Monoclinic CrTiCN from first principles

The starting structure is that of TiN (Fm-3m), with half of the Ti replaced by Cr and half of the N replaced by C in one ordered arrangement.

Method
VASP relaxed the cell in PBEsol, with PBE PAW potentials (C, N, Ti_sv, Cr_pv), a 520 eV cutoff, Gaussian smearing of 0.1 eV. That geometry also served for r2SCAN+rVV10 (VASP) and LDA (Quantum ESPRESSO).

Computing times, on virtual CPUs of a shared server
Method | k-points | One run
PBEsol (VASP) | 12×7×7 | not given
LDA (Quantum ESPRESSO) | 12×7×7 | 3 min on 8 CPUs
r2SCAN+rVV10 (VASP) | 12×7×7 | not given
One run is the wall time to compute the 8-atom cell from scratch, at fixed geometry with those k-points, plus any analysis of its bands, orbitals and charges, which differs between methods.

The relaxed crystal lies within 0.1 Å of the higher symmetry R3m. In a test of crystals so near a higher symmetry, about one in twenty had stopped over 1 meV per atom short of its minimum. The density of states is a broadened average over interpolated bands, and can be 20% or more from the value at the Fermi level itself. The formation energy's elemental references include diamond-cubic C. Bulk CrTiCN was computed with one antiparallel order, which can lower its symmetry. At its relaxed geometry under PBEsol, the parallel order ends about 95 meV per magnetic atom higher, and no other order was tried.

Structure
The crystal is monoclinic, Cm (No. 8), with a = 5.062 Å, b = 2.991 Å, c = 5.043 Å, β = 110.0°. Its sites are C 2a (0.745, 0, 0.238); N 2a (0.251, 0, 0.754); Ti 2a (0.499, 0, 0.498); Cr 2a (0.004, 0, 0.010).

Properties
Property | Method and value
Formation energy (eV/atom) | PBEsol gives −0.856
Volume per atom (Å³) | PBEsol gives 8.97
Density of states within 0.4 eV of E_F (states/eV per atom) | PBEsol gives 0.40, r2SCAN+rVV10 gives 0.16, LDA gives 0.52

It has no band gap in PBEsol, and the states at the Fermi level are mainly Cr d. The machine-learned potential SevenNet-l3i5 has no result, as it relaxes the crystal to another structure.